Computed properties of NaPSe2 (C2/m)

This crystal was modelled from LiAsSe2 (Cc) by replacing As by P, then relaxing it anew from a structure of space group P-1, then replacing Li by Na.

Method
r2SCAN: meta-GGA DFT (VASP), gave the structure
HSE06@PBE: hybrid DFT (GPAW), at the r2SCAN geometry
PBE: plane-wave DFT (VASP), relaxed for itself
PBEsol: plane-wave DFT (GPAW), at the r2SCAN geometry

Computing times, on virtual CPUs of a shared server
Method | k-points | One run
r2SCAN (VASP) | 7×7×7 | not given
r2SCAN (GPAW) | 7×7×7 | 4.6 min on 8 CPUs
PBE (VASP) | 7×7×7 | not given
PBEsol (GPAW) | 7×7×7 | 5.9 min on 2 CPUs
rSCAN (GPAW) | 7×7×7 | 7.2 min on 4 CPUs
HSE06@PBE (GPAW) | 4×4×4 | 4.2 min on 4 CPUs
One run is the wall time to compute the 8-atom cell from scratch, at fixed geometry with those k-points, plus any analysis of its bands, orbitals and charges, which differs between methods.

The formation energy's elemental references include orthorhombic P.

Structure
The crystal is monoclinic (C2/m). Its primitive cell in extended XYZ format, in Å:
8
Lattice="5.9711 0.0518 0.3128 0.052 5.9782 0.1156 0.3505 0.5486 5.9692" pbc="T T T"
Na 1.532 4.496 0.165
Na 4.491 1.534 0.263
P 5.062 5.185 3.878
P 1.312 1.394 2.52
Se 1.425 5.054 3.14
Se 4.949 1.525 3.257
Se 4.871 5.067 6.072
Se 1.503 1.512 0.326

Na has 6 Se at 2.99 to 3.03 Å; P has 3 Se at 2.21 to 2.37 Å.

Properties
Property | r2SCAN | HSE06@PBE | PBE | PBEsol
Band gap (eV) | 0.73 | 1.15 | 0.68 | 0.48
Formation energy (eV/atom) | −0.580 | n/a | −0.492 | n/a
Volume per atom (Å³) | 26.50 | n/a | 28.17 | n/a
Harmonic-mean electron mass (m_e) | n/a | n/a | n/a | 0.472
Harmonic-mean hole mass (m_e) | 1.26 | n/a | 1.50 | 1.47

In r2SCAN the gap is indirect; the valence edge is mainly Se p; the conduction edge is mainly P p and Se p.